Relaxed structures: Cu3AsSe4

A uniaxial stress strained Cu3AsSe4 along [001]. Positive strain is tensile. Indices refer to the conventional cell of the ordered crystal (I-42m). The atoms and the rest of the lattice relaxed, so that the only stress is the imposed one.

Cu3AsSe4 (I-42m), -1.5% uniaxial strain along [001], relaxed in PBEsol (VASP):
{"group": "I-42m", "cell": {"a": 5.573, "c": 10.814}, "sites": [["As", "2a", 0, 0, 0], ["Cu", "2b", 0, 0, 0.5], ["Cu", "4d", 0, 0.5, 0.25], ["Se", "8i", 0.2429, 0.2429, 0.3695]]}

Cu3AsSe4 (I-42m), -0.75% uniaxial strain along [001], relaxed in PBEsol (VASP):
{"group": "I-42m", "cell": {"a": 5.556, "c": 10.896}, "sites": [["As", "2a", 0, 0, 0], ["Cu", "2b", 0, 0, 0.5], ["Cu", "4d", 0, 0.5, 0.25], ["Se", "8i", 0.2428, 0.2428, 0.3696]]}

Cu3AsSe4 (I-42m), +0.75% uniaxial strain along [001], relaxed in PBEsol (VASP):
{"group": "I-42m", "cell": {"a": 5.523, "c": 11.061}, "sites": [["As", "2a", 0, 0, 0], ["Cu", "2b", 0, 0, 0.5], ["Cu", "4d", 0, 0.5, 0.25], ["Se", "8i", 0.2425, 0.2425, 0.3699]]}

Cu3AsSe4 (I-42m), +1.5% uniaxial strain along [001], relaxed in PBEsol (VASP):
{"group": "I-42m", "cell": {"a": 5.507, "c": 11.143}, "sites": [["As", "2a", 0, 0, 0], ["Cu", "2b", 0, 0, 0.5], ["Cu", "4d", 0, 0.5, 0.25], ["Se", "8i", 0.2424, 0.2424, 0.3701]]}

Cu3AsSe4 (I-42m), +1.5% uniaxial strain along [001], other dimensions held, relaxed in PBEsol (VASP):
{"group": "I-42m", "cell": {"a": 5.54, "c": 11.143}, "sites": [["As", "2a", 0, 0, 0], ["Cu", "2b", 0, 0, 0.5], ["Cu", "4d", 0, 0.5, 0.25], ["Se", "8i", 0.2425, 0.2425, 0.37]]}
